Tetragonal NaBiPI from first principles

This crystal was derived from NaBiPBr (P4/mmm; itself made from NaBiSe2 by substitution) by replacing Br by I.

PBE: plane-wave DFT (GPAW), gave the structure
PET-OMat-S: machine-learned potential, relaxed for itself

Computing times, on virtual CPUs of a shared server
Method | k-points | One run
PBE (GPAW) | 10×10×6 | 2.2 min on 2 CPUs
r2SCAN+rVV10 (VASP) | 10×10×6 | not given
PET-OMat-S | n/a | under 1 s on 1 CPU
One run is the wall time to compute the 4-atom cell from scratch, at fixed geometry with those k-points, plus any analysis of its bands, orbitals and charges, which differs between methods.

A machine-learned potential finds that this structure, once disturbed, distorts and gains at least 88 meV per atom. The formation energy's elemental references include the I2 molecule and orthorhombic P.

{"space_group": "P4/mmm (No. 123)", "abc_angstrom": [4.182, 4.182, 6.627], "angles": [90, 90, 90], "sites": [["Na", "1a", 0, 0, 0], ["P", "1b", 0, 0, 0.5], ["I", "1c", 0.5, 0.5, 0], ["Bi", "1d", 0.5, 0.5, 0.5]]}

Na has 4 I at 2.96 and 2 P at 3.31 Å; Bi has 2 I at 3.31 and 4 P at 2.96 Å.

Property | Method and value
Formation energy (eV/atom) | PBE gives −0.346, PET-OMat-S gives −0.334
Volume per atom (Å³) | PBE gives 28.97, PET-OMat-S gives 28.75
Bulk modulus (GPa) | PET-OMat-S gives 45

It has no band gap in PBE.

At 0 K, PET-OMat-S finds it unstable, with imaginary vibration at the zone centre (down to 194i cm⁻¹).